Relaxed structures from a DFT study of H on Se's site in Sb2Se3 (Pnma)

They can include metastable forms and reference structures, such as a clean host or a free molecule. Learned potentials proposed many of the starting structures, and made any amorphous part.

A periodic cell (HSb24Se35, charge +1), relaxed in r2SCAN+rVV10:
60
Lattice="0 0 -11.609 0 -11.9659 0 -12.0115 0 0" pbc="T T T"
Sb -4.257 -4.977 -11.162
Sb -4.265 -8.961 -11.137
Sb -4.262 -0.987 -11.146
Se -10.53 -9.003 -10.986
Se -10.506 -1.043 -10.977
Se -10.418 -5.007 -10.878
Se -6.641 -8.967 -10.09
Se -6.631 -4.989 -10.121
Se -6.637 -1.005 -10.093
Sb -11.739 -11.003 -9.641
Sb -11.713 -6.995 -9.635
Sb -11.714 -3.037 -9.636
Se -3.438 -6.969 -9.353
Se -3.438 -2.994 -9.355
Se -3.455 -10.962 -9.341
Se -9.475 -10.986 -8.179
Se -9.508 -7.056 -8.047
Se -9.514 -2.969 -8.038
Sb -5.617 -10.944 -7.753
Sb -5.606 -6.952 -7.758
Sb -5.604 -2.966 -7.767
Se -0.651 -8.987 -7.322
Se -0.627 -4.991 -7.259
Se -0.635 -0.978 -7.284
Sb -10.234 -9.003 -6.426
Se -4.453 -8.933 -6.4
Se -4.443 -4.954 -6.388
Sb -10.209 -1.032 -6.393
Se -4.448 -0.977 -6.407
Sb -10.31 -5.012 -6.102
Sb -1.714 -10.949 -5.354
Sb -1.728 -2.956 -5.353
Sb -1.746 -6.976 -5.341
Se -7.549 -11.003 -5.184
Se -7.548 -7.023 -5.187
Se -7.542 -3.017 -5.186
H -0.098 -10.931 -4.701
Se -11.353 -6.989 -4.303
Se -11.327 -2.995 -4.326
Sb -6.377 -9.008 -3.822
Sb -6.397 -5.018 -3.81
Sb -6.37 -1.02 -3.824
Se -2.438 -8.997 -3.542
Se -2.473 -4.979 -3.535
Se -2.41 -0.954 -3.546
Se -8.551 -8.992 -2.246
Se -8.561 -4.995 -2.238
Se -8.539 -1.002 -2.247
Sb -0.248 -4.979 -2.105
Sb -0.292 -8.999 -1.894
Sb -0.279 -0.935 -1.877
Se -5.354 -10.971 -1.485
Se -5.359 -6.981 -1.501
Se -5.349 -2.994 -1.501
Se -1.445 -6.981 -0.659
Se -1.46 -2.937 -0.674
Se -1.569 -10.943 -0.573
Sb -7.734 -10.987 -0.448
Sb -7.733 -7.009 -0.441
Sb -7.724 -2.999 -0.442

A periodic cell (HSb24Se35, charge -1), relaxed in r2SCAN+rVV10:
60
Lattice="0 0 -11.609 0 -11.9659 0 -12.0115 0 0" pbc="T T T"
Sb -4.31 -9.009 -11.158
Sb -4.254 -5.072 -11.163
Se -10.548 -8.988 -11.061
Se -10.501 -5.057 -11.069
Sb -4.284 -1.024 -11.143
Se -10.508 -1.017 -10.933
Se -6.678 -9.018 -10.096
Se -6.674 -5.012 -10.108
Se -6.672 -1.05 -10.098
Sb -11.819 -6.997 -9.859
Sb -11.715 -10.896 -9.567
Sb -11.646 -2.946 -9.47
Se -3.5 -11.005 -9.349
Se -3.525 -7.013 -9.343
Se -3.461 -3.02 -9.346
Se -9.477 -10.907 -8.124
Se -9.535 -6.923 -8.134
Se -9.421 -3.139 -8.128
Sb -5.711 -6.988 -7.758
Sb -5.623 -2.981 -7.778
Sb -5.648 -10.974 -7.74
Se -0.681 -8.974 -7.396
Se -0.539 -1 -7.397
Se -0.681 -4.95 -7.234
Sb -10.3 -8.833 -6.483
Se -4.493 -8.961 -6.433
Se -4.484 -5.005 -6.425
Se -4.457 -0.993 -6.397
Sb -10.244 -4.903 -6.296
Sb -10.242 -0.772 -6.157
Sb -1.664 -2.855 -5.402
Sb -1.768 -6.797 -5.337
H -11.069 -11.454 -5.22
Se -7.57 -11.051 -5.19
Se -7.562 -7.041 -5.177
Se -7.543 -3.073 -5.176
Sb -1.431 -10.746 -4.778
Se -11.304 -2.856 -4.372
Se -11.434 -7.048 -4.297
Sb -6.433 -9.041 -3.82
Sb -6.361 -5.045 -3.81
Sb -6.385 -1.07 -3.819
Se -2.483 -4.873 -3.571
Se -2.773 -8.86 -3.463
Se -2.429 -0.887 -3.499
Sb -0.452 -9.244 -2.306
Se -8.538 -5.034 -2.251
Se -8.555 -1.036 -2.252
Se -8.584 -9.014 -2.242
Sb -0.294 -4.955 -1.865
Sb -0.322 -0.953 -1.764
Se -5.409 -11.003 -1.488
Se -5.397 -7.022 -1.473
Se -5.388 -3.027 -1.524
Se -1.607 -10.96 -0.58
Se -1.557 -2.943 -0.616
Sb -7.799 -11.016 -0.454
Se -1.6 -6.741 -0.545
Sb -7.795 -6.99 -0.4
Sb -7.744 -3.054 -0.418

A periodic cell (HSb24Se35, charge +1), relaxed in r2SCAN+rVV10:
60
Lattice="0 0 -11.609 0 -11.9659 0 -12.0115 0 0" pbc="T T T"
Sb -4.275 -8.97 -11.185
Sb -4.272 -4.972 -11.18
Sb -4.273 -0.973 -11.182
Se -10.458 -9.018 -10.916
Se -10.483 -5.01 -10.936
Se -10.447 -0.989 -10.895
Se -6.643 -8.964 -10.125
Se -6.638 -4.984 -10.09
Se -6.647 -1.011 -10.126
Sb -11.699 -7.049 -9.618
Sb -11.701 -2.967 -9.61
Sb -11.601 -10.978 -9.432
Se -3.453 -10.961 -9.381
Se -3.438 -6.979 -9.379
Se -3.428 -2.978 -9.379
H -10.211 -10.932 -8.34
Se -9.502 -7.038 -8.069
Se -9.494 -2.982 -8.073
Sb -5.602 -10.942 -7.79
Sb -5.594 -6.941 -7.811
Sb -5.583 -2.97 -7.811
Se -0.667 -9.003 -7.313
Se -0.6 -4.986 -7.302
Se -0.638 -0.965 -7.315
Se -4.452 -8.95 -6.417
Sb -10.174 -5.016 -6.362
Se -4.437 -4.957 -6.415
Se -4.446 -0.953 -6.417
Sb -10.379 -8.872 -6.135
Sb -10.354 -1.143 -6.148
Sb -1.742 -6.918 -5.395
Sb -1.728 -3.006 -5.356
Sb -1.784 -10.958 -5.289
Se -7.593 -11.004 -5.235
Se -7.549 -7.023 -5.215
Se -7.541 -3.021 -5.214
Se -11.275 -7.029 -4.418
Se -11.254 -2.944 -4.408
Se -11.401 -10.964 -4.242
Sb -6.399 -9.026 -3.872
Sb -6.401 -1.008 -3.866
Sb -6.405 -5.019 -3.805
Se -2.493 -8.907 -3.553
Se -2.309 -4.972 -3.56
Se -2.459 -1.052 -3.52
Se -8.56 -8.984 -2.26
Se -8.567 -4.993 -2.254
Se -8.556 -1.004 -2.255
Sb -0.328 -8.992 -1.969
Sb -0.284 -0.935 -1.927
Sb -0.181 -4.967 -1.739
Se -5.363 -10.97 -1.51
Se -5.366 -6.973 -1.517
Se -5.366 -3.002 -1.523
Se -1.548 -10.94 -0.67
Se -1.522 -6.918 -0.624
Se -1.494 -2.979 -0.598
Sb -7.752 -10.979 -0.474
Sb -7.745 -7.009 -0.454
Sb -7.737 -2.991 -0.445

A periodic cell (HSb24Se35, charge -1), relaxed in r2SCAN+rVV10:
60
Lattice="0 0 -11.609 0 -11.9659 0 -12.0115 0 0" pbc="T T T"
Sb -4.259 -8.923 -11.183
Sb -4.253 -4.952 -11.161
Sb -4.264 -0.972 -11.18
Se -10.504 -8.995 -11.036
Se -10.453 -5.018 -10.98
Se -10.466 -0.996 -10.984
Se -6.647 -8.932 -10.118
Se -6.649 -4.957 -10.117
Se -6.659 -0.985 -10.128
Sb -11.68 -10.967 -9.612
Sb -11.554 -6.994 -9.556
Sb -11.547 -3.014 -9.537
Se -3.472 -10.939 -9.369
Se -3.465 -6.945 -9.363
Se -3.453 -2.955 -9.357
H -10.231 -10.886 -8.682
Se -9.44 -7.085 -8.011
Se -9.429 -2.931 -8.013
Sb -5.633 -10.906 -7.829
Sb -5.659 -6.922 -7.815
Sb -5.634 -2.933 -7.799
Se -0.55 -9.072 -7.262
Se -0.549 -4.988 -7.338
Se -0.555 -0.912 -7.263
Se -4.479 -8.924 -6.453
Se -4.464 -4.933 -6.449
Se -4.466 -0.914 -6.441
Sb -10.199 -5.04 -6.27
Sb -10.207 -9.482 -6.197
Sb -10.238 -0.662 -6.128
Sb -1.785 -10.952 -5.409
Sb -1.671 -6.971 -5.352
Sb -1.683 -2.962 -5.341
Se -7.519 -10.974 -5.174
Se -7.541 -6.992 -5.181
Se -7.518 -3.005 -5.183
Se -11.344 -6.95 -4.259
Se -11.406 -10.966 -4.214
Se -11.358 -3.035 -4.24
Sb -6.345 -5.002 -3.855
Sb -6.355 -8.968 -3.807
Sb -6.353 -1.023 -3.808
Se -2.512 -8.934 -3.604
Se -2.519 -4.984 -3.579
Se -2.479 -1.017 -3.576
Se -8.539 -8.954 -2.26
Se -8.525 -4.971 -2.263
Se -8.537 -0.976 -2.257
Sb -0.308 -4.964 -2.082
Sb -0.388 -8.912 -1.893
Sb -0.357 -1.015 -1.873
Se -5.366 -10.943 -1.5
Se -5.363 -6.952 -1.487
Se -5.37 -2.961 -1.499
Se -1.653 -10.938 -0.719
Se -1.583 -6.931 -0.634
Se -1.553 -2.976 -0.624
Sb -7.76 -10.953 -0.459
Sb -7.761 -6.96 -0.443
Sb -7.76 -2.986 -0.439

A periodic cell (HSb24Se35, charge +1), relaxed in r2SCAN+rVV10:
60
Lattice="0 0 -11.609 0 -11.9659 0 -12.0115 0 0" pbc="T T T"
Sb -4.27 -8.952 -11.28
Sb -4.218 -5.061 -11.062
Sb -4.218 -0.99 -11.141
Se -10.448 -8.998 -10.988
Se -10.477 -5.012 -10.987
Se -10.431 -1.058 -11
Se -6.63 -8.986 -10.165
Se -6.678 -4.926 -10.169
Se -6.621 -1.02 -10.12
Sb -11.665 -3.015 -9.655
Sb -11.573 -11.003 -9.637
Sb -11.678 -7.021 -9.642
Se -3.452 -10.974 -9.385
Se -3.479 -6.993 -9.348
Se -3.456 -2.976 -9.293
Se -9.537 -6.993 -8.052
Se -9.436 -10.984 -8.013
Sb -5.658 -10.962 -7.974
Se -9.513 -2.998 -8.031
Sb -5.683 -6.962 -7.75
Sb -5.656 -2.935 -7.775
Se -0.654 -8.978 -7.313
Se -0.671 -4.985 -7.293
Se -0.624 -0.983 -7.282
Se -4.523 -8.972 -6.481
Se -4.487 -4.988 -6.422
Se -4.639 -0.885 -6.395
Sb -10.302 -8.968 -6.252
Sb -10.306 -4.996 -6.24
Sb -10.266 -1.029 -6.229
Sb -1.777 -6.951 -5.363
Sb -1.77 -2.98 -5.39
Sb -1.771 -10.96 -5.346
Se -7.591 -7.067 -5.249
Se -7.487 -3.109 -5.107
H -7.212 -10.264 -4.881
Se -11.417 -10.964 -4.275
Se -11.405 -6.987 -4.318
Se -11.406 -2.994 -4.327
Sb -6.368 -9.044 -3.948
Sb -6.369 -5.146 -3.874
Se -2.528 -4.966 -3.562
Se -2.539 -0.995 -3.554
Se -2.542 -8.964 -3.546
Sb -6.288 -1.299 -3.523
Se -8.512 -9.002 -2.291
Se -8.55 -5.058 -2.262
Se -8.572 -0.962 -2.316
Sb -0.367 -8.949 -2.018
Sb -0.366 -4.954 -1.99
Sb -0.371 -0.972 -1.98
Se -5.401 -2.999 -1.625
Se -5.341 -10.987 -1.503
Se -5.317 -6.952 -1.425
Se -1.516 -10.936 -0.609
Se -1.544 -6.934 -0.632
Se -1.552 -2.962 -0.619
Sb -7.741 -10.972 -0.47
Sb -7.755 -7.043 -0.479
Sb -7.779 -3.101 -0.441

A periodic cell (HSb24Se35, charge -1), relaxed in r2SCAN+rVV10:
60
Lattice="0 0 -11.609 0 -11.9659 0 -12.0115 0 0" pbc="T T T"
Sb -4.243 -8.908 -11.215
Sb -4.266 -1.058 -11.165
Sb -4.286 -4.927 -11.145
Se -10.432 -8.992 -10.961
Se -10.495 -5.012 -10.953
Se -10.493 -1.05 -10.951
Se -6.593 -8.898 -10.074
Se -6.688 -4.943 -10.107
Se -6.633 -0.996 -10.075
Sb -11.606 -10.986 -9.615
Sb -11.66 -7.006 -9.595
Sb -11.741 -3.023 -9.604
Se -3.434 -10.957 -9.37
Se -3.447 -6.921 -9.325
Se -3.486 -2.964 -9.278
Se -9.546 -2.988 -8.064
Se -9.447 -10.971 -8.013
Sb -5.639 -10.894 -8.008
Se -9.492 -6.982 -8.036
Sb -5.617 -6.967 -7.787
Sb -5.745 -2.998 -7.736
Se -0.617 -8.963 -7.256
Se -0.636 -4.978 -7.28
Se -0.662 -0.975 -7.309
Se -4.477 -8.981 -6.449
Se -4.46 -4.953 -6.392
Se -4.666 -0.859 -6.397
Sb -10.302 -1.003 -6.257
Sb -10.25 -8.919 -6.209
Sb -10.205 -4.932 -6.222
Sb -1.728 -6.951 -5.379
Sb -1.755 -3.003 -5.352
H -7.87 -0.164 -5.442
Sb -1.76 -10.953 -5.305
Se -7.598 -3.278 -5.313
Se -7.508 -7.217 -5.18
Se -11.38 -10.973 -4.262
Se -11.362 -6.978 -4.306
Se -11.375 -2.986 -4.316
Sb -6.605 -0.443 -4.259
Sb -6.362 -5.122 -4.017
Sb -6.23 -9.269 -3.832
Se -2.491 -8.953 -3.53
Se -2.48 -4.972 -3.543
Se -2.521 -0.988 -3.532
Se -8.442 -9.036 -2.314
Se -8.524 -4.993 -2.298
Se -8.59 -0.856 -2.288
Sb -0.314 -8.928 -1.977
Sb -0.327 -0.951 -1.976
Sb -0.32 -4.948 -1.941
Se -5.312 -2.948 -1.501
Se -5.308 -10.934 -1.373
Se -5.294 -6.936 -1.439
Se -1.498 -10.915 -0.612
Se -1.529 -6.933 -0.621
Sb -7.718 -2.954 -0.589
Se -1.534 -2.955 -0.618
Sb -7.76 -10.96 -0.472
Sb -7.708 -6.947 -0.512

A periodic cell (HSb24Se35, atomic moments summing to 0.5 μB), relaxed in r2SCAN+rVV10:
60
Lattice="0 0 -11.609 0 -11.9659 0 -12.0115 0 0" pbc="T T T"
Sb -4.263 -1.011 -11.253
Sb -4.258 -8.965 -11.233
Sb -4.247 -4.971 -11.183
Se -10.44 -8.995 -10.963
Se -10.472 -5.025 -10.959
Se -10.46 -1.036 -10.958
Se -6.61 -8.945 -10.105
Se -6.653 -4.971 -10.149
Se -6.609 -0.975 -10.112
Sb -11.6 -10.992 -9.612
Sb -11.675 -7.012 -9.63
Sb -11.687 -3.013 -9.629
Se -3.444 -10.961 -9.391
Se -3.448 -6.941 -9.363
Se -3.448 -2.983 -9.372
Se -9.449 -10.968 -7.993
Sb -5.629 -10.916 -7.981
Se -9.52 -6.983 -8.028
Se -9.533 -3.001 -8.04
Sb -5.599 -6.957 -7.803
Sb -5.632 -2.982 -7.847
Se -0.634 -8.967 -7.252
Se -0.664 -4.972 -7.274
Se -0.653 -0.981 -7.29
Se -4.484 -8.97 -6.467
Se -4.456 -4.935 -6.412
Se -4.592 -0.934 -6.435
Sb -10.27 -8.949 -6.212
Sb -10.292 -4.992 -6.227
Sb -10.298 -1.02 -6.241
Sb -1.764 -6.948 -5.362
Sb -1.771 -10.944 -5.322
Sb -1.777 -2.971 -5.338
Se -7.504 -6.989 -5.161
Se -7.58 -3.123 -5.229
H -7.636 -0.075 -5.207
Se -11.397 -10.965 -4.269
Se -11.391 -6.975 -4.305
Se -11.4 -2.981 -4.297
Sb -6.55 -0.947 -4.134
Sb -6.309 -5.003 -3.873
Sb -6.381 -9.001 -3.838
Se -2.52 -8.952 -3.531
Se -2.503 -4.965 -3.532
Se -2.533 -0.979 -3.52
Se -8.546 -8.992 -2.299
Se -8.512 -4.971 -2.262
Se -8.591 -0.952 -2.29
Sb -0.345 -8.933 -1.974
Sb -0.33 -4.945 -1.963
Sb -0.335 -0.952 -2
Se -5.33 -10.938 -1.467
Se -5.351 -6.997 -1.532
Se -5.333 -2.954 -1.503
Se -1.502 -10.92 -0.6
Se -1.531 -6.929 -0.615
Se -1.517 -2.95 -0.618
Sb -7.755 -10.968 -0.514
Sb -7.731 -6.937 -0.468
Sb -7.725 -2.966 -0.508

A periodic cell (HSb24Se35, charge +1), relaxed in r2SCAN+rVV10:
60
Lattice="0 0 -11.609 0 -11.9659 0 -12.0115 0 0" pbc="T T T"
Sb -4.23 -1.01 -11.292
Sb -4.186 -8.989 -11.155
Sb -4.161 -4.918 -11.079
Se -10.404 -8.996 -10.971
Se -10.426 -5.052 -10.966
Se -10.405 -1.049 -10.96
Se -6.623 -5.065 -10.197
Se -6.582 -8.962 -10.118
Se -6.574 -1.005 -10.141
Sb -11.54 -11.007 -9.607
Sb -11.639 -7.023 -9.631
Sb -11.623 -3.023 -9.627
Se -3.404 -10.973 -9.391
Se -3.43 -2.998 -9.358
Se -3.415 -6.99 -9.308
Se -9.397 -10.979 -7.987
Sb -5.599 -10.943 -7.975
Se -9.487 -6.999 -8.009
Se -9.482 -3.009 -8.032
Sb -5.597 -7.004 -7.773
Sb -5.639 -2.983 -7.779
Se -0.606 -8.984 -7.256
Se -0.636 -4.979 -7.27
Se -0.613 -0.99 -7.29
Se -4.511 -0.981 -6.464
Se -4.528 -9.037 -6.416
Se -4.445 -4.947 -6.418
Sb -10.245 -8.967 -6.211
Sb -10.269 -5.006 -6.223
Sb -10.26 -1.033 -6.235
Sb -1.736 -6.949 -5.364
Sb -1.742 -10.94 -5.323
Sb -1.738 -2.974 -5.335
Se -7.551 -3.014 -5.236
Se -7.46 -6.947 -5.11
H -7.357 -11.833 -4.987
Se -11.381 -10.975 -4.261
Se -11.37 -6.98 -4.307
Se -11.368 -2.987 -4.286
Sb -6.403 -0.979 -3.998
Sb -6.305 -4.917 -3.876
Se -2.503 -8.956 -3.531
Sb -6.295 -8.762 -3.527
Se -2.484 -4.976 -3.536
Se -2.503 -0.988 -3.517
Se -8.566 -9.042 -2.288
Se -8.497 -4.952 -2.257
Se -8.502 -0.993 -2.276
Sb -0.332 -8.942 -1.961
Sb -0.318 -4.96 -1.968
Sb -0.311 -0.959 -2.008
Se -5.375 -7.042 -1.654
Se -5.309 -10.961 -1.479
Se -5.285 -3.013 -1.448
Se -1.472 -10.933 -0.591
Se -1.512 -6.941 -0.6
Se -1.48 -2.963 -0.607
Sb -7.715 -11.013 -0.453
Sb -7.702 -2.974 -0.471
Sb -7.755 -6.912 -0.447

A periodic cell (HSb24Se35, charge +1), relaxed in r2SCAN+rVV10:
60
Lattice="0 0 -11.609 0 -11.9659 0 -12.0115 0 0" pbc="T T T"
Sb -4.28 -1 -11.28
Sb -4.224 -8.96 -11.136
Sb -4.22 -4.89 -11.085
Se -10.455 -8.989 -10.987
Se -10.484 -5.044 -10.976
Se -10.462 -1.046 -10.973
Se -6.677 -5.059 -10.191
Se -6.625 -8.949 -10.115
Se -6.631 -0.978 -10.147
Sb -11.588 -11 -9.621
Sb -11.692 -7.019 -9.645
Sb -11.682 -3.019 -9.63
Se -3.448 -10.956 -9.386
Se -3.485 -2.972 -9.358
Se -3.468 -6.982 -9.304
Se -9.446 -10.973 -8.004
Sb -5.646 -10.925 -7.975
Se -9.539 -6.999 -8.021
Se -9.534 -3.001 -8.046
Sb -5.659 -6.992 -7.776
Sb -5.701 -2.967 -7.763
Se -0.654 -8.98 -7.266
Se -0.682 -4.976 -7.282
Se -0.659 -0.983 -7.3
Se -4.559 -0.964 -6.459
Se -4.584 -9.022 -6.413
Se -4.494 -4.93 -6.432
Sb -10.293 -8.97 -6.222
Sb -10.314 -5.007 -6.234
Sb -10.304 -1.033 -6.246
Sb -1.783 -6.951 -5.369
Sb -1.782 -2.971 -5.351
Sb -1.789 -10.936 -5.326
Se -7.596 -2.975 -5.244
Se -7.51 -6.929 -5.112
H -7.31 -11.758 -4.912
Se -11.427 -10.971 -4.265
Se -11.413 -6.975 -4.321
Se -11.412 -2.983 -4.302
Sb -6.402 -0.973 -3.965
Sb -6.369 -4.896 -3.884
Se -2.55 -8.949 -3.536
Sb -6.328 -8.747 -3.522
Se -2.534 -4.97 -3.549
Se -2.547 -0.984 -3.529
Se -8.612 -9.023 -2.306
Se -8.548 -4.936 -2.255
Se -8.534 -0.99 -2.279
Sb -0.375 -8.939 -1.965
Sb -0.375 -4.956 -1.972
Sb -0.359 -0.956 -2.015
Se -5.42 -7.012 -1.652
Se -5.361 -10.946 -1.506
Se -5.331 -3.008 -1.428
Se -1.521 -10.927 -0.605
Se -1.566 -6.938 -0.607
Se -1.538 -2.958 -0.617
Sb -7.761 -11.001 -0.476
Sb -7.8 -6.905 -0.452
Sb -7.755 -2.962 -0.461

A periodic cell (HSb24Se35, atomic moments summing to 0.5 μB), relaxed in r2SCAN+rVV10:
60
Lattice="0 0 -11.609 0 -11.9659 0 -12.0115 0 0" pbc="T T T"
Sb -4.269 -8.978 -11.249
Sb -4.252 -4.998 -11.172
Sb -4.257 -1.01 -11.227
Se -10.469 -9.033 -10.939
Se -10.492 -5.053 -10.939
Se -10.457 -1.081 -10.938
Se -6.618 -9.011 -10.116
Se -6.645 -5.025 -10.108
Se -6.608 -1.033 -10.093
Sb -11.617 -11.035 -9.597
Sb -11.713 -7.048 -9.621
Sb -11.702 -3.049 -9.617
Se -3.443 -10.995 -9.375
Se -3.453 -7.019 -9.36
Se -3.446 -3.023 -9.348
Se -9.463 -11.008 -7.981
Se -9.556 -7.023 -8.027
Se -9.537 -3.034 -8.014
Sb -5.616 -11.012 -7.941
Sb -5.621 -6.989 -7.845
Sb -5.611 -3.013 -7.813
Se -0.675 -9.009 -7.261
Se -0.698 -5.014 -7.256
Se -0.646 -1.015 -7.237
Se -4.558 -9.022 -6.429
Se -4.478 -5.015 -6.404
Se -4.522 -0.994 -6.422
Sb -10.311 -8.994 -6.23
Sb -10.326 -5.029 -6.218
Sb -10.277 -1.068 -6.207
Sb -1.782 -10.973 -5.294
Sb -1.797 -6.983 -5.321
Sb -1.785 -3.001 -5.335
Se -7.616 -6.952 -5.199
Se -7.551 -3.099 -5.16
H -7.562 -10.036 -5.129
Se -11.418 -7.01 -4.284
Se -11.408 -3.022 -4.289
Se -11.414 -10.997 -4.236
Sb -6.543 -9.073 -4.081
Sb -6.447 -1.083 -3.886
Sb -6.357 -5.064 -3.837
Se -2.545 -8.989 -3.496
Se -2.524 -5 -3.512
Se -2.528 -1.019 -3.5
Se -8.587 -9.047 -2.266
Se -8.566 -1.035 -2.259
Se -8.531 -5.035 -2.222
Sb -0.344 -8.978 -1.98
Sb -0.346 -4.983 -1.951
Sb -0.339 -0.992 -1.969
Se -5.341 -11.014 -1.472
Se -5.344 -7.016 -1.472
Se -5.357 -3.012 -1.494
Se -1.504 -10.968 -0.585
Se -1.538 -6.97 -0.606
Se -1.528 -2.99 -0.593
Sb -7.748 -11.028 -0.486
Sb -7.744 -7.064 -0.472
Sb -7.73 -3.068 -0.427

A periodic cell (HSb24Se35, charge -1), relaxed in r2SCAN+rVV10:
60
Lattice="0 0 -11.609 0 -11.9659 0 -12.0115 0 0" pbc="T T T"
Sb -4.276 -9.052 -11.295
Sb -4.277 -1.06 -11.25
Sb -4.257 -5.015 -11.228
Se -10.428 -9.056 -10.939
Se -10.447 -5.045 -10.946
Se -10.474 -1.066 -10.92
Se -6.643 -5.052 -10.158
Se -6.619 -9.066 -10.147
Se -6.607 -1.058 -10.081
Sb -11.636 -7.052 -9.651
Sb -11.588 -11.056 -9.509
Sb -11.654 -3.036 -9.545
Se -3.447 -11.01 -9.41
Se -3.456 -7.047 -9.415
Se -3.454 -3.062 -9.383
Se -9.375 -10.991 -7.959
Sb -5.614 -11.029 -7.986
Se -9.484 -6.997 -8.034
Se -9.473 -3.012 -8.017
Sb -5.58 -7.013 -7.851
Sb -5.628 -3.04 -7.865
Se -0.583 -9 -7.264
Se -0.666 -5.011 -7.29
Se -0.668 -1 -7.325
Se -4.485 -9.042 -6.464
Se -4.447 -5.035 -6.428
Se -4.688 -1.027 -6.388
Sb -10.228 -8.931 -6.209
Sb -10.292 -4.967 -6.234
Sb -10.113 -0.967 -6.143
Sb -1.682 -11.024 -5.401
Sb -1.716 -2.966 -5.418
Sb -1.747 -6.994 -5.305
Se -7.594 -3.369 -5.282
Se -7.52 -7.027 -5.177
H -7.255 -10.191 -5.011
Sb -7.162 -0.94 -4.48
Se -11.32 -11.005 -4.289
Se -11.358 -7.003 -4.283
Se -11.371 -3.006 -4.302
Sb -6.318 -9.061 -4.016
Sb -6.241 -5.114 -3.859
Se -2.511 -1.01 -3.572
Se -2.48 -9.013 -3.536
Se -2.477 -4.997 -3.55
Se -8.496 -9.084 -2.335
Se -8.462 -5.076 -2.262
Se -8.741 -1.083 -2.274
Sb -0.317 -8.978 -1.974
Sb -0.309 -4.955 -1.981
Sb -0.358 -0.988 -1.98
Se -5.346 -11.082 -1.534
Se -5.331 -7.048 -1.474
Se -5.363 -2.991 -1.519
Sb -7.758 -11.057 -0.573
Se -1.503 -10.956 -0.595
Se -1.477 -6.967 -0.619
Se -1.521 -2.992 -0.616
Sb -7.726 -7.078 -0.466
Sb -7.749 -3.067 -0.522

A periodic cell (HSb48Se71, charge +1), relaxed in r2SCAN+rVV10:
120
Lattice="0 11.9659 11.609 0 11.9659 -11.609 -12.0115 0 11.609" pbc="T T T"
Se -0.597 10.962 -7.282
Se -0.617 14.949 -7.309
Sb -1.731 8.959 -5.38
Sb -1.739 12.957 -5.352
Sb -6.367 10.925 -3.847
Se -2.533 6.966 -3.572
Se -2.532 10.953 -3.569
Se -2.538 14.948 -3.561
Se -8.526 10.924 -2.268
Sb -0.379 2.965 -2.021
Sb -0.368 6.958 -2.002
Sb -0.368 10.951 -1.998
Sb -0.356 14.952 -2.009
Sb -0.372 18.947 -1.998
Se -5.353 8.952 -1.492
Se -5.357 12.922 -1.5
Se -5.379 16.907 -1.545
Se -1.537 4.961 -0.641
Se -1.546 8.953 -0.638
Se -1.54 12.956 -0.647
Se -1.539 16.96 -0.638
Se -1.549 20.929 -0.627
Sb -7.748 8.916 -0.462
Sb -7.759 12.922 -0.47
Sb -4.294 14.927 0.304
Sb -4.26 6.937 0.425
Sb -4.237 10.877 0.438
Sb -4.203 18.873 0.52
Se -10.446 10.95 0.613
Se -6.638 14.945 1.434
Se -6.641 6.954 1.497
Se -6.621 10.963 1.505
Sb -11.574 12.947 1.993
Se -3.473 4.951 2.234
Se -3.473 12.974 2.191
Se -3.511 16.956 2.233
Se -3.48 20.904 2.25
Se -3.472 8.95 2.276
Se -9.489 16.946 3.546
Se -9.464 8.961 3.57
Se -9.412 12.949 3.598
Sb -5.655 12.938 3.607
Sb -5.65 4.952 3.781
Sb -5.663 8.976 3.813
Sb -5.702 16.956 3.844
Sb -5.652 20.934 3.805
Se -0.661 6.967 4.286
Se -0.662 10.958 4.281
Se -0.662 14.941 4.272
Se -0.634 18.93 4.299
Se -4.468 2.934 5.138
Se -4.551 14.969 5.126
Se -4.483 6.94 5.157
Se -4.594 11.03 5.163
Se -4.479 18.928 5.17
Se -4.467 22.9 5.156
Sb -10.297 18.962 5.346
Sb -10.269 6.945 5.359
Sb -10.24 10.927 5.379
Sb -10.267 14.979 5.363
Sb -1.76 4.984 6.235
Sb -1.777 8.964 6.204
Sb -1.778 12.944 6.212
Sb -1.764 16.933 6.235
Se -7.547 0.931 6.389
Se -7.57 4.869 6.374
Se -7.569 17.003 6.386
Se -7.545 20.904 6.415
Se -7.493 8.884 6.466
H -7.344 13.819 6.629
Se -11.393 4.962 7.287
Se -11.369 8.953 7.299
Se -11.381 12.959 7.331
Se -11.39 16.95 7.288
Sb -6.423 14.953 7.614
Sb -6.355 2.913 7.747
Sb -6.364 6.832 7.714
Sb -6.337 18.939 7.762
Se -2.534 6.973 8.033
Se -2.552 10.956 8.031
Se -2.548 14.938 8.038
Sb -6.327 10.701 8.067
Se -8.542 2.923 9.305
Se -8.551 6.901 9.304
Se -8.614 11.029 9.266
Se -8.521 14.951 9.323
Se -8.502 18.926 9.353
Sb -0.39 10.95 9.614
Se -5.429 8.973 9.909
Se -5.36 12.943 10.099
Se -5.334 16.952 10.159
Se -1.527 12.942 10.997
Sb -7.785 4.92 11.077
Sb -7.783 8.883 11.142
Sb -7.761 12.96 11.118
Sb -7.733 16.917 11.169
Sb -4.26 14.961 12.013
Sb -4.263 11.023 12.05
Se -10.448 2.976 12.22
Se -10.47 6.98 12.211
Se -10.471 10.948 12.205
Se -10.475 14.95 12.21
Se -10.466 18.948 12.227
Se -6.684 7.025 12.957
Se -6.667 10.91 13.046
Se -6.641 14.918 13.078
Sb -11.639 4.964 13.572
Sb -11.67 8.969 13.562
Sb -11.649 12.953 13.56
Sb -11.658 16.945 13.567
Sb -11.631 20.935 13.594
Se -3.489 12.91 13.843
Se -9.503 8.966 15.142
Se -9.492 12.947 15.138
Se -9.5 16.932 15.146
Sb -5.671 12.924 15.419
Sb -10.294 10.962 16.947
Sb -10.297 14.933 16.94
Se -11.41 8.97 18.871
Se -11.412 12.943 18.878
